GaAlSb2 (R-3m)

GaAlSb2 was built from GaAlN2 (R-3m; itself made from AlN by substitution) by replacing N by Sb.

The geometry is from PBEsol (Quantum ESPRESSO, 50 Ry cutoff) under symmetry constraints. Values from the machine-learned potential PET-OMAD-S and r2SCAN (VASP) follow a separate relaxation.

Computing times, on virtual CPUs of a shared server
Method | k-points | One run
PBEsol (Quantum ESPRESSO) | 12×12×12 | 2.3 min on 8 CPUs
r2SCAN (VASP) | 12×12×12 | not given
PET-OMAD-S | n/a | under 1 s on 1 CPU
One run is the wall time to compute the 4-atom cell from scratch, at fixed geometry with those k-points, plus any analysis of its bands, orbitals and charges, which differs between methods.

A machine-learned potential finds that this structure, once disturbed, distorts and gains at least 42 meV per atom. The density of states is a broadened average over interpolated bands, and can be 20% or more from the value at the Fermi level itself. The Fermi velocity is from interpolated bands, which at times puts it 10 to 20% too low.

Property | Method and value
Formation energy (eV/atom) | PBEsol gives 0.024, PET-OMAD-S gives 0.031, r2SCAN gives 0.053
Volume per atom (Å³) | PBEsol gives 23.13, PET-OMAD-S gives 23.16, r2SCAN gives 23.70
Bulk modulus (GPa) | PET-OMAD-S gives 60
Density of states at E_F (states/eV per atom) | PBEsol gives 0.54, r2SCAN gives 0.53
Highest phonon at Γ (cm⁻¹) | PET-OMAD-S gives 208
Mean Fermi velocity (10⁵ m/s) | PBEsol gives 9.0, r2SCAN gives 8.9

It has no band gap in PBEsol, and the states at the Fermi level are mainly Sb p.

At 0 K, PBEsol in the program VASP finds no imaginary vibration at the zone centre, though PET-OMAD-S finds a vibration that is very soft or unstable. In PBEsol it is unstable against its elements.

The crystal is trigonal, R-3m (No. 166, hexagonal axes), with a = 3.999 Å, c = 20.038 Å. Its sites are Sb 6c (0, 0, 0.2482); Al 3b (0, 0, 1/2); Ga 3a (0, 0, 0).